Orthorhombic TaInB4 from first principles

This crystal was modelled from TaAlB4 (Pmmm; itself made from AlB2 by substitution) by replacing Al by In.

The DFT code relaxed the cell in PBE, with the DFT code's soft PAW datasets, plane waves to 420 eV, Gaussian smearing of 0.1 eV. A copy was also relaxed with the machine-learned potential MACE-MPA-0.

Computing times, on virtual CPUs of a shared Intel Xeon (Granite Rapids) server
Method | k-points | One run
PBE | 13×12×8 | 55 s on 1 CPU
r2SCAN+SOC | 13×12×8 | 4 min on 2 CPUs
MACE-MPA-0 | n/a | under 1 s on 1 CPU
One run is the wall time to compute the 6-atom cell from scratch, at fixed geometry with those k-points, plus any analysis of its bands, orbitals and charges, which differs between methods.

A machine-learned potential finds that this structure, once disturbed, distorts and gains at least 6 meV per atom. The density of states is a broadened average over interpolated bands, and can be 20% or more from the value at the Fermi level itself.

The crystal is orthorhombic (Pmmm). Its primitive cell in fractional coordinates:
a, b, c = 3.074, 3.782, 5.312 Å; α, β, γ = 90°, 90°, 90°
B 0.5 0.5 0.826
B 0 0.5 0.6606
B 0 0.5 0.3394
B 0.5 0.5 0.174
In 0 0 0
Ta 0.5 0 0.5

Property | PBE | MACE-MPA-0
Formation energy (eV/atom) | 0.163 | 0.126
Volume per atom (Å³) | 10.30 | 10.24
Bulk modulus (GPa) | 197 | 204
Density of states at E_F (states/eV per atom) | 0.25 | n/a
Shear modulus (GPa) | 84 | 68
Highest phonon at Γ (cm⁻¹) | 916 | 780

It has no band gap in PBE, and the states at the Fermi level are mainly Ta d and B p.

At 0 K, PBE finds no imaginary vibration at the zone centre, though MACE-MPA-0 finds it unstable, with imaginary vibration at the zone centre (down to 161i cm⁻¹). In PBE it is unstable against its elements.